Relaxed structures: CuAlNCl

In CuAlNCl, every Cl atom was replaced by Br or I. Each began in the structure of CuAlNCl, and the atoms and the lattice relaxed within its symmetry.

CuAlNCl (R3m), unstable to distortion according to a learned potential, relaxed in PBEsol (GPAW):
{"group": "R3m", "cell": {"a": 3.388, "c": 18.811}, "sites": [["Al", "3a", 0, 0, 0.464], ["Cl", "3a", 0, 0, 0.8796], ["Cu", "3a", 0, 0, 0.0381], ["N", "3a", 0, 0, 0.3683]]}

CuAlNBr (R3m), held on the lattice of CuAlNCl, relaxed in PBEsol (GPAW):
{"group": "R3m", "cell": {"a": 3.389, "c": 18.818}, "sites": [["Al", "3a", 0, 0, 0.4619], ["Br", "3a", 0, 0, 0.8855], ["Cu", "3a", 0, 0, 0.0366], ["N", "3a", 0, 0, 0.3661]]}
